Relaxed structures: W2Ir9Pd

One point defect at a time was put into W2Ir9Pd: Pd vacancy; Ir-on-W antisite. The perfect cell has 48 atoms. Its lattice was held, and the atoms relaxed.

A neutral Pd vacancy in W2Ir9Pd (P4/mmm), 48-atom cell, relaxed in r2SCAN:
{"group": "I4/mmm", "cell": {"a": 7.747, "c": 23.134}, "sites": [["Ir", "8h", 0.2499, 0.2499, 0], ["Ir", "16m", 0.2498, 0.2498, 0.1675], ["Ir", "16n", 0, 0.2472, 0.0843], ["Ir", "16n", 0, 0.2505, 0.2497], ["Ir", "16n", 0, 0.251, 0.414], ["Pd", "2b", 0, 0, 0.5], ["Pd", "4c", 0, 0.5, 0], ["W", "4e", 0, 0, 0.1622], ["W", "4e", 0, 0, 0.3368], ["W", "8g", 0, 0.5, 0.1624]]}

A neutral Pd vacancy in W2Ir9Pd (P4/mmm), 48-atom cell, relaxed in PBEsol:
{"group": "I4/mmm", "cell": {"a": 7.716, "c": 23.041}, "sites": [["Ir", "8h", 0.25, 0.25, 0], ["Ir", "16m", 0.2499, 0.2499, 0.1673], ["Ir", "16n", 0, 0.2473, 0.0841], ["Ir", "16n", 0, 0.2504, 0.2497], ["Ir", "16n", 0, 0.2508, 0.4143], ["Pd", "2b", 0, 0, 0.5], ["Pd", "4c", 0, 0.5, 0], ["W", "4e", 0, 0, 0.1625], ["W", "4e", 0, 0, 0.3365], ["W", "8g", 0, 0.5, 0.1627]]}

A neutral Ir-on-W antisite in W2Ir9Pd (P4/mmm), 48-atom cell, relaxed in r2SCAN:
{"group": "I4mm", "cell": {"a": 7.747, "c": 23.134}, "sites": [["Ir", "2a", 0, 0, 0.1637], ["Ir", "8c", 0.2491, 0.2491, 0.6675], ["Ir", "8c", 0.2497, 0.2497, 0.5], ["Ir", "8c", 0.2499, 0.2499, 0.8324], ["Ir", "8d", 0, 0.2486, 0.5861], ["Ir", "8d", 0, 0.2497, 0.0855], ["Ir", "8d", 0, 0.2498, 0.9138], ["Ir", "8d", 0, 0.2499, 0.7501], ["Ir", "8d", 0, 0.25, 0.4141], ["Ir", "8d", 0, 0.2502, 0.2503], ["Pd", "2a", 0, 0, 0.4997], ["Pd", "2a", 0, 0, 0], ["Pd", "4b", 0, 0.5, 0.0011], ["W", "2a", 0, 0, 0.3367], ["W", "2a", 0, 0, 0.664], ["W", "2a", 0, 0, 0.8363], ["W", "4b", 0, 0.5, 0.1633], ["W", "4b", 0, 0.5, 0.3361]]}

A neutral Ir-on-W antisite in W2Ir9Pd (P4/mmm), 48-atom cell, relaxed in PBEsol:
{"group": "I4mm", "cell": {"a": 7.716, "c": 23.041}, "sites": [["Ir", "2a", 0, 0, 0.1639], ["Ir", "8c", 0.2493, 0.2493, 0.6674], ["Ir", "8c", 0.2498, 0.2498, 0.5], ["Ir", "8c", 0.2499, 0.2499, 0.8325], ["Ir", "8d", 0, 0.2488, 0.5858], ["Ir", "8d", 0, 0.2497, 0.0852], ["Ir", "8d", 0, 0.2497, 0.9141], ["Ir", "8d", 0, 0.2499, 0.4144], ["Ir", "8d", 0, 0.25, 0.7501], ["Ir", "8d", 0, 0.2501, 0.2502], ["Pd", "2a", 0, 0, 0.4997], ["Pd", "2a", 0, 0, 0], ["Pd", "4b", 0, 0.5, 0.001], ["W", "2a", 0, 0, 0.3364], ["W", "2a", 0, 0, 0.6642], ["W", "2a", 0, 0, 0.836], ["W", "4b", 0, 0.5, 0.1636], ["W", "4b", 0, 0.5, 0.336]]}
